Relaxed structures: Nb5V

Films of Nb5V with (110) faces were cut to different thicknesses. Each has the bulk's composition, and bare surfaces. Indices refer to the conventional cell of the ordered crystal (C2/m). On the cubic axes of the simpler crystal in which V and Nb aren't told apart, (110) is of the type {310}. The in-plane lattice was held at the bulk's, and all atoms relaxed.

The (110) surface of Nb5V (C2/m), 6.1 Å film, relaxed in r2SCAN:
12
Lattice="6.5073 0.0077 0 -1.5837 5.1487 0 0 0 18.1279" pbc="T T F"
Nb 4.822 0.812 6.68
Nb 1.708 0.894 6.651
Nb 4.933 4.125 7.49
V 1.67 4.214 7.618
Nb 0.049 2.041 8.495
Nb 3.259 2.069 8.53
Nb 1.661 0.002 9.598
Nb 4.871 0.03 9.633
V 1.667 3.006 10.509
Nb 4.91 3.103 10.638
Nb 0.098 1.259 11.448
Nb 3.212 1.177 11.476

The (110) surface of Nb5V (C2/m), 6.1 Å film, relaxed in PBEsol:
12
Lattice="6.4452 0.0048 0 -1.5708 5.1059 0 0 0 18.1279" pbc="T T F"
Nb 4.775 0.812 6.697
Nb 1.687 0.889 6.671
Nb 4.883 4.087 7.499
V 1.65 4.172 7.627
Nb 0.046 2.025 8.506
Nb 3.227 2.052 8.54
Nb 4.826 0.026 9.622
Nb 0.074 5.105 9.588
V 1.652 2.985 10.501
Nb 4.864 3.075 10.629
Nb 0.097 1.239 11.431
Nb 3.185 1.162 11.457

The (110) surface of Nb5V (C2/m), 9.2 Å film, relaxed in r2SCAN:
18
Lattice="6.5073 0.0077 0 -1.5837 5.1487 0 0 0 21.19" pbc="T T F"
Nb 4.855 1.001 6.693
Nb 1.708 1.123 6.668
Nb 4.967 4.208 7.432
V 1.659 4.306 7.644
Nb 0.061 2.098 8.504
Nb 3.266 2.139 8.533
Nb 4.871 0.008 9.549
Nb 0.09 5.145 9.525
V 1.668 3.095 10.595
Nb 4.921 3.099 10.595
Nb 0.048 1.034 11.641
Nb 3.245 1.046 11.665
Nb 0.069 4.052 12.657
Nb 3.274 4.093 12.686
V 1.676 1.885 13.546
Nb 4.875 1.991 13.758
Nb 0.064 0.041 14.497
Nb 1.627 5.068 14.522

The (110) surface of Nb5V (C2/m), 9.2 Å film, relaxed in PBEsol:
18
Lattice="6.4452 0.0048 0 -1.5708 5.1059 0 0 0 21.19" pbc="T T F"
Nb 4.799 0.98 6.721
Nb 1.691 1.103 6.699
Nb 4.915 4.16 7.461
V 1.638 4.25 7.67
Nb 0.056 2.075 8.526
Nb 3.233 2.112 8.554
Nb 0.084 5.105 9.536
Nb 4.825 0.007 9.558
V 1.65 3.069 10.595
Nb 4.873 3.071 10.595
Nb 0.046 1.024 11.632
Nb 3.217 1.032 11.654
Nb 0.067 4.025 12.635
Nb 3.245 4.062 12.664
V 1.662 1.887 13.52
Nb 4.83 1.982 13.729
Nb 0.072 0.051 14.469
Nb 1.609 5.034 14.491

The (110) surface of Nb5V (C2/m), 12.2 Å film, relaxed in r2SCAN:
24
Lattice="6.5073 0.0077 0 -1.5837 5.1487 0 0 0 24.2521" pbc="T T F"
Nb 4.879 1.095 6.676
Nb 1.715 1.193 6.662
Nb 4.973 4.278 7.418
V 1.678 4.389 7.612
Nb 0.073 2.16 8.491
Nb 3.275 2.192 8.512
Nb 1.685 0.045 9.511
Nb 4.877 0.05 9.529
Nb 4.939 3.127 10.589
V 1.662 3.134 10.669
Nb 0.063 1.076 11.615
Nb 3.246 1.081 11.64
Nb 0.088 4.081 12.612
Nb 3.271 4.086 12.637
V 1.672 2.029 13.583
Nb 4.903 2.043 13.663
Nb -1.544 5.113 14.723
Nb 1.649 5.117 14.741
Nb 0.059 2.97 15.74
Nb 3.261 3.002 15.761
V 1.655 0.774 16.64
Nb 4.868 0.892 16.834
Nb 1.619 3.97 17.59
Nb 4.962 4.075 17.576

The (110) surface of Nb5V (C2/m), 12.2 Å film, relaxed in PBEsol:
24
Lattice="6.4452 0.0048 0 -1.5708 5.1059 0 0 0 24.2521" pbc="T T F"
Nb 4.822 1.039 6.716
Nb 1.7 1.128 6.705
Nb 4.921 4.203 7.46
V 1.662 4.303 7.652
Nb 0.068 2.116 8.523
Nb 3.244 2.144 8.546
Nb 1.667 0.027 9.539
Nb 4.834 0.03 9.555
Nb 4.89 3.089 10.597
V 1.648 3.09 10.67
Nb 0.06 1.059 11.619
Nb 3.216 1.062 11.64
Nb 0.083 4.055 12.612
Nb 3.24 4.059 12.633
V 1.652 2.027 13.582
Nb 4.855 2.034 13.655
Nb -1.534 5.087 14.697
Nb 1.633 5.09 14.713
Nb 0.056 2.974 15.706
Nb 3.231 3.002 15.729
V 1.638 0.814 16.6
Nb 4.824 0.919 16.792
Nb 1.599 3.989 17.547
Nb 4.923 4.083 17.536
